Crystal record: Y2NiTiO6 (P21/c)

The starting structure is that of Y2CrMnO6 (P21/c), with Cr replaced by Ni, and Mn replaced by Ti.

VASP relaxed the atoms and the lattice in PBE+U, with PBE PAW potentials (O, Ti_pv, Ni_pv, Y_sv), a 520 eV cutoff, Gaussian smearing of 0.05 eV, U = 6.2 eV on Ni d and 5×4×3 k-points along the computed cell's own vectors. r2SCAN was run once at that geometry, with no U, from the same starting spins. The spins are collinear and spin–orbit coupling is left out, so no moment has an orbital part. An atom's moment is the part within a sphere round it, so the atoms' moments needn't add up to the cell's. In a test, such moments on V to Ni lay typically 0.2 to 0.4 μB from measured ordered moments. In a test, a search of spin orders like the one below ended with antiparallel spins for three in four known antiferromagnets, and with parallel ones for seven in eight ferromagnets.

Computing times, on virtual CPUs of a shared server
Method | k-points | Work | Runs | Total CPU time
PBE+U (VASP) | 5×4×3 | 1 cell of 20 atoms, relaxed | 3 | 77 min
r2SCAN (VASP) | 5×4×3 | 1 cell of 20 atoms, fixed geometry | 1 | 41 min
A total includes any relaxation, mostly from another method's geometry, and further runs for band edges, spin states, other properties or references, whose cells and meshes can differ.

The PBE+U formation energy is against the pure elements, each relaxed by the same method but with no U on Ni. It includes the fitted corrections of Wang et al. (2021) that the Materials Project uses: −0.687 eV for each O and −2.541 eV for each Ni. In a test on known compounds, such values lay typically 0.05 eV per atom from measured enthalpies, and over 0.18 in one case of ten. It doesn't show whether the crystal is stable against other compounds.

The crystal is monoclinic (P21/c). Its 20-atom cell in extended XYZ format, in Å:
20
Lattice="5.3083 0 0.0161 0 5.6375 0 -5.2377 0 7.6506" pbc="T T T"
O 0.974 1.666 0.489
O 1.715 4.485 3.352
O -0.904 3.972 7.178
O -1.644 1.153 4.314
O -1.53 1.053 7.233
O -1.018 3.871 4.259
O 1.601 4.585 0.433
O 1.089 1.766 3.408
O 3.294 2.57 1.978
O -0.605 5.389 1.863
O -3.224 3.067 5.689
O 0.675 0.249 5.803
Ti 0 0 0
Ti -2.619 2.819 3.825
Ni 2.654 2.819 0.008
Ni 0.035 0 3.833
Y 2.566 0.395 1.906
Y 0.123 3.214 1.936
Y -2.496 5.243 5.761
Y -0.052 2.424 5.731

Spin moments in μB, in the same order of atoms:
PBE+U: 0.03 0.03 0.03 0.03 0.02 0.02 0.02 0.02 0.03 0.03 0.03 0.03 0.05 0.05 1.77 1.77 0.00 0.00 0.00 0.00
r2SCAN: 0.05 0.05 0.05 0.05 0.04 0.04 0.04 0.04 0.04 0.04 0.04 0.04 0.06 0.06 1.66 1.66 0.00 0.00 0.00 0.00

Net spin moment of the 20-atom cell: PBE+U gives 4.00 μB, r2SCAN gives 3.99 μB
Formation energy: PBE+U gives −3.345 eV/atom
Volume: PBE+U gives 11.47 Å³ per atom

In PBE+U the state given has parallel spins, and a gap at the computed k-points. Its spins started with sizes of 0.6 μB on Ti and 3 μB on Ni. The crystal was first relaxed from a start with parallel spins, and one other pattern of signs was then tried at that geometry. The first state is the one given. The other had antiparallel spins that cancel, and lay within 1 meV per atom of Ni of it, above or below. So small a difference leaves the true order open. The relaxation kept the symmetry of the atoms and their starting spins. Any distortions of under 0.02 Å were then averaged out.